Relaxed structures: FeCoAl2

The outermost plane of Co on both faces of a (110) film of FeCoAl2 was replaced by Ni, Ir or Pt. The film has 16 atoms in its cell. They relaxed, at the in-plane lattice that an earlier step gave it.

A (110) film of FeCoAl2, about 8 Å thick, spin-polarized, relaxed in PBEsol:
16
Lattice="4.002 0 0 0 5.6597 0 0 0 19.003" pbc="T T F"
Al 0 1.368 6.381
Al 0 4.291 6.381
Fe 2.001 2.83 6.526
Co 2.001 0 6.59
Co 0 2.83 8.43
Fe 0 0 8.477
Al 2.001 1.397 8.555
Al 2.001 4.262 8.555
Al 0 1.433 10.448
Al 0 4.227 10.448
Fe 2.001 2.83 10.526
Co 2.001 0 10.573
Co 0 2.83 12.413
Fe 0 0 12.477
Al 2.001 1.462 12.622
Al 2.001 4.198 12.622

A (110) film of FeCoAl2, about 8 Å thick, with Ni for the outermost Co, spin-polarized, relaxed in PBEsol:
16
Lattice="4.002 0 0 0 5.6597 0 0 0 19.2337" pbc="T T F"
Al 0 1.393 6.501
Al 0 4.267 6.501
Ni 2.001 0 6.703
Fe 2.001 2.83 6.651
Fe 0 0 8.57
Co 0 2.83 8.561
Al 2.001 1.405 8.675
Al 2.001 4.255 8.675
Al 0 1.425 10.558
Al 0 4.234 10.558
Co 2.001 0 10.673
Fe 2.001 2.83 10.663
Ni 0 2.83 12.531
Fe 0 0 12.583
Al 2.001 1.437 12.733
Al 2.001 4.223 12.733

A (110) film of FeCoAl2, about 8 Å thick, with Ir for the outermost Co, spin-polarized, relaxed in PBEsol:
16
Lattice="4.002 0 0 0 5.6597 0 0 0 19.2337" pbc="T T F"
Al 0 1.442 6.413
Al 0 4.218 6.413
Ir 2.001 0 6.621
Fe 2.001 2.83 6.629
Fe 0 0 8.576
Co 0 2.83 8.558
Al 2.001 1.419 8.685
Al 2.001 4.241 8.685
Al 0 1.411 10.549
Al 0 4.249 10.549
Co 2.001 0 10.675
Fe 2.001 2.83 10.658
Fe 0 0 12.605
Ir 0 2.83 12.613
Al 2.001 1.388 12.821
Al 2.001 4.271 12.821

A (110) film of FeCoAl2, about 8 Å thick, with Pt for the outermost Co, spin-polarized, relaxed in PBEsol:
16
Lattice="4.002 0 0 0 5.6597 0 0 0 19.2337" pbc="T T F"
Al 0 1.477 6.431
Al 0 4.183 6.431
Pt 2.001 0 6.577
Fe 2.001 2.83 6.648
Fe 0 0 8.552
Co 0 2.83 8.58
Al 2.001 1.43 8.688
Al 2.001 4.229 8.688
Al 0 1.4 10.546
Al 0 4.26 10.546
Co 2.001 0 10.653
Fe 2.001 2.83 10.682
Fe 0 0 12.586
Pt 0 2.83 12.656
Al 2.001 1.353 12.802
Al 2.001 4.307 12.802
